BaRhAs2 (R-3m)

The starting structure is a calculated one from the Alexandria database (agm003169578).

The DFT code relaxed the cell in r2SCAN, with the DFT code's soft PAW datasets, plane waves to 500 eV, Gaussian smearing of 0.1 eV. A copy was also relaxed with the hybrid HSE06.

Computing times, on virtual CPUs of a shared AMD EPYC server
Method | k-points | One run
r2SCAN | 10×10×10 | 53 s on 1 CPU
r2SCAN+SOC | 10×10×10 | 1.8 min on 1 CPU
HSE06 | 8×8×8 | 46 s on 4 CPUs
PBEsol+DMFT (w2dynamics) | 10×10×10 | not given
One run is the wall time to compute the 4-atom cell from scratch, at fixed geometry with those k-points, plus any analysis of its bands, orbitals and charges, which differs between methods. DMFT's k-points and times are for primitive cells, which can have fewer atoms, and one run covers its bands and all the iterations of its loop.

The plasma energy is the unscreened one, from the bands' slopes on the Fermi surface, which was sampled on a fine grid of its own, and not on the k-mesh. It is not the plasmon's energy, which is shifted by transitions between bands. Among metals that have been measured, Drude fits to optical data mostly come within 10% of such values for simple and noble metals. They are up to about 40% lower for transition metals and their compounds, and lower still for strongly correlated ones. The mean over directions is a root mean square, and can be far from the value in any one direction: here the values in the basal plane and along c differ by a factor of up to 1.5. The resistivity is only the part that phonons cause in a perfect, ordered crystal, by the Boltzmann equation with harmonic phonons and no thermal expansion. In tests, half of 74 compounds measured 1.1 to 2 times r2SCAN's value, or 1.2 to 2.1 times PBEsol's, in part from their defects. A quarter measured more, carbides often several times as much, and a few about a third less than was computed. The mean over directions is the inverse of the mean conductivity, and is near a polycrystal's value. HSE06 tends to make a metal's bands too wide and its moments too large, so a GGA is often nearer to measurement.

The crystal is trigonal, R-3m (No. 166, hexagonal axes), with a = 4.234 Å, c = 17.594 Å. Its sites are As 6c (0, 0, 0.2113); Rh 3b (0, 0, 1/2); Ba 3a (0, 0, 0).

At 0 K, r2SCAN finds no imaginary vibration in a supercell of 256 atoms, though the machine-learned potential SevenNet-0 finds it unstable against strain.

Property | r2SCAN | HSE06
Formation energy (eV/atom) | −0.855 | −0.912
Volume per atom (Å³) | 22.76 | 22.33
Resistivity from phonons at 300 K (mean over directions), in μΩ cm | 38.7 | n/a
Drude plasma energy (mean over directions), in eV | 3.97 | n/a

It has no band gap in r2SCAN. It has none in HSE06 either. Dynamical mean-field theory (PBEsol+DMFT in w2dynamics; U = 4.5 eV and J = 0.67 eV on Rh d; a static U of 2 eV on As p) describes the paramagnet at 600 K. Such results depend on U and J, and some true Mott insulators stay metals. The paramagnet is a Fermi liquid. It has a mass enhancement of 1.0 and no large unscreened d moment.